CdZn2HgSe3Te (Cc)

This crystal was derived from CdHg3Se3Te (R3m; itself made from HgSe by substitution) by replacing 66.7% of the Hg by Zn in an ordered pattern, then rearranging the Hg and Zn atoms into a pattern of space group Cc.

Method
HSE06: hybrid DFT (VASP), gave the structure
r2SCAN: meta-GGA DFT (VASP), relaxed for itself

Computing times, on virtual CPUs of a shared Intel Xeon server
Method | k-points | One run
HSE06 (VASP) | 2×2×2 | 8.4 min on 16 CPUs
r2SCAN (VASP) | 4×4×4 | 6.3 min on 16 CPUs
TASK (VASP) | 4×4×4 | 8.6 min on 8 CPUs
SCAN0 (VASP) | 2×2×2 | 6.2 min on 16 CPUs
G0W0@r2SCAN (VASP) | 2×2×2 | 47 min on 16 CPUs
One run is the wall time to compute the 16-atom cell from scratch, at fixed geometry with those k-points, plus any analysis of its bands, orbitals and charges, which differs between methods. Semilocal runs correct the energies, forces and stresses of HSE06 (VASP) for a coarse k-mesh, and a single run's time leaves them out.

Spin-orbit coupling is left out of the properties listed below, though the crystal holds Hg and Te. The HSE06 k-mesh is coarse, which can put its gap about 0.05 eV off.

Structure
The crystal is monoclinic (Cc). Its primitive cell in extended XYZ format, in Å:
16
Lattice="0.0132 4.9963 6.9033 8.5524 0.0014 0.0153 4.2641 2.4119 -6.9727" pbc="T T T"
Se 4.286 5.065 4.305
Se 8.666 2.513 0.784
Se 10.685 3.553 -2.584
Se 6.515 6.223 0.859
Se 6.421 3.543 -2.708
Se 10.602 6.112 0.828
Cd 4.272 7.365 0.008
Cd 8.568 4.913 -3.437
Te 4.168 2.409 0.763
Te 8.55 5.079 4.221
Hg 4.274 4.846 -3.536
Hg 6.457 3.709 -0.042
Zn 8.569 7.308 -0.112
Zn 2.226 6.214 3.365
Zn 6.331 6.221 3.358
Zn 10.615 3.749 -0.086

Stability
At 0 K, the machine-learned potential PET-OMat-S finds no imaginary vibration at the zone centre. In HSE06 another ordering, of space group Cm, lies 7 meV/atom lower.

Properties
Band gap (eV): HSE06 gives 1.14, r2SCAN gives 0.66
Formation energy (eV/atom): HSE06 gives −0.624, r2SCAN gives −0.584
Volume per atom (Å³): HSE06 gives 27.54, r2SCAN gives 27.31

In HSE06 the gap is direct in this ordered cell; the valence edge is mainly Se p and Te p; the conduction edge is mainly Se s, Zn s and Hg s. SCAN0 typically makes a semiconductor's gap 0.7 eV too wide. The hybrid SCAN0 in the program VASP disagrees on the band gap, giving 1.92 eV. PBEsol in the program VASP disagrees on the band gap, giving 0.19 eV.